Relaxed structures: RuCo5Cu2

The amount of Mn in RuCo5Cu2 was varied, by putting it in place of one Co atom (site 2 of 3) in cells of 32 and 8 atoms. In each cell the atoms and the lattice relaxed.

Mn substituting for Co (site 2 of 3) in RuCo5Cu2 (P-6m2), 5% Mn, spin-polarized, relaxed in PBEsol:
{"group": "P-6m2", "cell": {"a": 5.018, "c": 16.414}, "sites": [["Co", "2g", 0, 0, 0.2388], ["Co", "2h", "1/3", "2/3", 0.1196], ["Co", "3j", 0.5, 0.0001, 0], ["Co", "6n", 0.0007, 0.5004, 0.2391], ["Co", "6n", 0.3342, 0.1671, 0.1228], ["Cu", "2h", "1/3", "2/3", 0.3653], ["Cu", "6n", 0.3332, 0.1666, 0.3651], ["Mn", "1a", 0, 0, 0], ["Ru", "1b", 0, 0, 0.5], ["Ru", "3k", 0.5001, 0.0002, 0.5]]}

Mn substituting for Co (site 2 of 3) in RuCo5Cu2 (P-6m2), 20% Mn, spin-polarized, relaxed in PBEsol (doubtful):
8
Lattice="2.5062 0 0 -1.2531 2.1704 0 0 0 16.2727" pbc="T T T"
Mn 1.253 0.723 0
Co 0 1.447 1.93
Co 1.253 0.723 3.853
Cu 0 1.447 5.921
Ru 1.253 0.723 8.136
Cu 0 1.447 10.352
Co 1.253 0.723 12.42
Co 0 1.447 14.343
